Relaxed structures: MgCd3Zn4O8

Biaxial strain was applied to MgCd3Zn4O8 in the (0001) plane. Positive strain is tensile. Indices refer to the conventional cell of the ordered crystal (P3m1). The atoms and the rest of the lattice relaxed, so that the only stress is the imposed one.

MgCd3Zn4O8 (P3m1), +0.75% biaxial strain in the (0001) plane, relaxed in PBE (VASP):
{"group": "P3m1", "cell": {"a": 3.423, "c": 22.285}, "sites": [["Cd", "1c", "2/3", "1/3", 0.116], ["Cd", "1c", "2/3", "1/3", 0.3728], ["Cd", "1c", "2/3", "1/3", 0.6296], ["Mg", "1a", 0, 0, 0.9907], ["O", "1a", 0, 0, 0.1575], ["O", "1a", 0, 0, 0.4142], ["O", "1a", 0, 0, 0.671], ["O", "1a", 0, 0, 0.9017], ["O", "1c", "2/3", "1/3", 0.0153], ["O", "1c", "2/3", "1/3", 0.2721], ["O", "1c", "2/3", "1/3", 0.5289], ["O", "1c", "2/3", "1/3", 0.7855], ["Zn", "1a", 0, 0, 0.2463], ["Zn", "1a", 0, 0, 0.503], ["Zn", "1a", 0, 0, 0.7598], ["Zn", "1c", "2/3", "1/3", 0.8749]]}

MgCd3Zn4O8 (P3m1), +1.5% biaxial strain in the (0001) plane, relaxed in PBE (VASP):
{"group": "P3m1", "cell": {"a": 3.448, "c": 22.129}, "sites": [["Cd", "1c", "2/3", "1/3", 0.1166], ["Cd", "1c", "2/3", "1/3", 0.3734], ["Cd", "1c", "2/3", "1/3", 0.6302], ["Mg", "1a", 0, 0, 0.9908], ["O", "1a", 0, 0, 0.157], ["O", "1a", 0, 0, 0.4138], ["O", "1a", 0, 0, 0.6706], ["O", "1a", 0, 0, 0.9013], ["O", "1c", "2/3", "1/3", 0.015], ["O", "1c", "2/3", "1/3", 0.2717], ["O", "1c", "2/3", "1/3", 0.5285], ["O", "1c", "2/3", "1/3", 0.7851], ["Zn", "1a", 0, 0, 0.2466], ["Zn", "1a", 0, 0, 0.5033], ["Zn", "1a", 0, 0, 0.7602], ["Zn", "1c", "2/3", "1/3", 0.8752]]}

MgCd3Zn4O8 (P3m1), +2.25% biaxial strain in the (0001) plane, relaxed in PBE (VASP):
{"group": "P3m1", "cell": {"a": 3.474, "c": 21.968}, "sites": [["Cd", "1c", "2/3", "1/3", 0.1172], ["Cd", "1c", "2/3", "1/3", 0.374], ["Cd", "1c", "2/3", "1/3", 0.6308], ["Mg", "1a", 0, 0, 0.991], ["O", "1a", 0, 0, 0.1565], ["O", "1a", 0, 0, 0.4133], ["O", "1a", 0, 0, 0.6702], ["O", "1a", 0, 0, 0.9008], ["O", "1c", "2/3", "1/3", 0.0147], ["O", "1c", "2/3", "1/3", 0.2713], ["O", "1c", "2/3", "1/3", 0.5282], ["O", "1c", "2/3", "1/3", 0.7847], ["Zn", "1a", 0, 0, 0.2469], ["Zn", "1a", 0, 0, 0.5036], ["Zn", "1a", 0, 0, 0.7605], ["Zn", "1c", "2/3", "1/3", 0.8755]]}

MgCd3Zn4O8 (P3m1), +2.25% biaxial strain in the (0001) plane, other dimensions held, relaxed in PBE (VASP):
{"group": "P3m1", "cell": {"a": 3.474, "c": 22.435}, "sites": [["Cd", "1c", "2/3", "1/3", 0.1168], ["Cd", "1c", "2/3", "1/3", 0.3735], ["Cd", "1c", "2/3", "1/3", 0.6302], ["Mg", "1a", 0, 0, 0.9907], ["O", "1a", 0, 0, 0.1572], ["O", "1a", 0, 0, 0.4138], ["O", "1a", 0, 0, 0.6705], ["O", "1a", 0, 0, 0.9016], ["O", "1c", "2/3", "1/3", 0.0156], ["O", "1c", "2/3", "1/3", 0.2722], ["O", "1c", "2/3", "1/3", 0.5288], ["O", "1c", "2/3", "1/3", 0.7852], ["Zn", "1a", 0, 0, 0.2462], ["Zn", "1a", 0, 0, 0.5028], ["Zn", "1a", 0, 0, 0.7595], ["Zn", "1c", "2/3", "1/3", 0.8747]]}
